Sc4Al2CN (P-3m1)

Sc4Al2CN was derived from Sc4Ga2CN (P-3m1) by replacing Ga by Al.

How was it computed?
The geometry is from PBEsol (our DFT code, 420 eV cutoff) under symmetry constraints. Values from the machine-learned potential PET-MAD-S 1.6 follow a separate relaxation.

Computing times, on virtual CPUs of a shared AMD EPYC server
Method | k-points | One run
PBEsol (our DFT code) | 14×14×3 | 34 s on 1 CPU
r2SCAN (our DFT code) | 14×14×3 | 49 s on 1 CPU
mBEEF (VASP) | 14×14×3 | not given
HSE06 (our DFT code) | 11×11×3 | 34 s on 6 CPUs
PET-MAD-S 1.6 | n/a | under 1 s on 1 CPU
One run is the wall time to compute the 8-atom cell from scratch, at fixed geometry with those k-points, plus any analysis of its bands, orbitals and charges, which differs between methods.

The formation energy's elemental references include diamond-cubic C. The resistivity is only the part that phonons cause in a perfect, ordered crystal, by the Boltzmann equation with harmonic phonons and no thermal expansion. In tests, half of 74 compounds measured 1.1 to 2 times r2SCAN's value, or 1.2 to 2.1 times PBEsol's, in part from their defects. A quarter measured more, carbides often several times as much, and a few about a third less than was computed. With a mean free path under about 3 nm a real metal's resistivity begins to saturate. That is left out, and may be why PBEsol puts titanium's and vanadium's about 25% high. Vanadium's is 60% high in r2SCAN, which makes its coupling too strong. The mean over directions is the inverse of the mean conductivity, and is near a polycrystal's value.

Where are the atoms?
The crystal is trigonal (P-3m1). Its primitive cell in extended XYZ format, in Å:
8
Lattice="3.2186 0 0 -1.6093 2.7874 0 0 0 14.6796" pbc="T T T"
C 0 0 0
N 0 0 7.34
Sc 0 1.858 1.241
Sc 1.609 0.929 13.438
Sc 0 1.858 6.128
Sc 1.609 0.929 8.551
Al 0 1.858 10.952
Al 1.609 0.929 3.728

What does the calculation predict?
Method | Formation energy (eV/atom) | Volume per atom (Å³) | Resistivity from phonons at 300 K (mean over directions), in μΩ cm | Bulk modulus (GPa)
PBEsol | −0.839 | 16.46 | 53.2 | 101
PET-MAD-S 1.6 | −0.905 | 16.78 | n/a | 89

It has no band gap in PBEsol, and the states at the Fermi level are mainly Sc d and Al p. It has none in HSE06 either. r2SCAN in our DFT code disagrees on the resistivity from phonons at 300 K (mean over directions), giving 85.8 μΩ cm.

What is known of its stability?
At 0 K, PBEsol finds no imaginary vibration in a supercell of 400 atoms.